In3WTe2 (I4/mmm)

In3WTe2 was modelled from In3SbTe2 (I4/mmm) by replacing Sb by W.

We optimised the atoms and lattice with plane-wave PBEsol in our DFT code, keeping the symmetry. For comparison we relaxed it with the hybrid HSE06 (our DFT code), the machine-learned potential MACE-MPA-0 and r2SCAN-L (VASP).

Computing times, on virtual CPUs of a shared Intel Xeon server
Method | k-points | One run
PBEsol (our DFT code) | 9×9×9 | 3.3 min on 1 CPU
r2SCAN-L (VASP) | 9×9×9 | not given
r2SCAN (our DFT code) | 9×9×9 | 1.9 min on 1 CPU
HSE06 (our DFT code) | 7×7×7 | 91 s on 8 CPUs
MACE-MPA-0 | n/a | under 1 s on 1 CPU
One run is the wall time to compute the 6-atom cell from scratch, at fixed geometry with those k-points, plus any analysis of its bands, orbitals and charges, which differs between methods.

An atom moved by 1.0 Å as the cell relaxed, so its bonds may not be those that it was built with. The cell's proportions changed by 46% as it relaxed. A machine-learned potential finds that this structure, once disturbed, distorts and gains at least 342 meV per atom. HSE06 tends to make a metal's bands too wide and its moments too large, so a GGA is often nearer to measurement. r2SCAN-L is an orbital-free form of r2SCAN, which takes the density's Laplacian in place of the kinetic energy density. The density of states is a broadened average over interpolated bands, and can be 20% or more from the value at the Fermi level itself.

data_In3WTe2
_symmetry_space_group_name_H-M 'I4/mmm'
_symmetry_Int_Tables_number 139
_cell_length_a 3.755
_cell_length_b 3.755
_cell_length_c 23.172
_cell_angle_alpha 90
_cell_angle_beta 90
_cell_angle_gamma 90
loop_
_atom_site_label
_atom_site_fract_x
_atom_site_fract_y
_atom_site_fract_z
In1 0 0 0
In2 0 0 0.3803
W1 0 0 0.5
Te1 0 0 0.1857

At 0 K, PBEsol finds it unstable against strain. In PBEsol it is unstable against its elements.

Property | PBEsol | HSE06 | MACE-MPA-0 | r2SCAN-L
Formation energy (eV/atom) | 0.484 | 0.485 | 0.335 | 0.399
Volume per atom (Å³) | 27.23 | 29.07 | 29.27 | 29.05
Density of states at E_F (states/eV per atom) | 0.82 | 0.50 | n/a | 0.72
Highest phonon at Γ (cm⁻¹) | 237 | 248 | 203 | n/a

It has no band gap in PBEsol, and the states at the Fermi level are mainly Te p and W d. It has none in HSE06 either.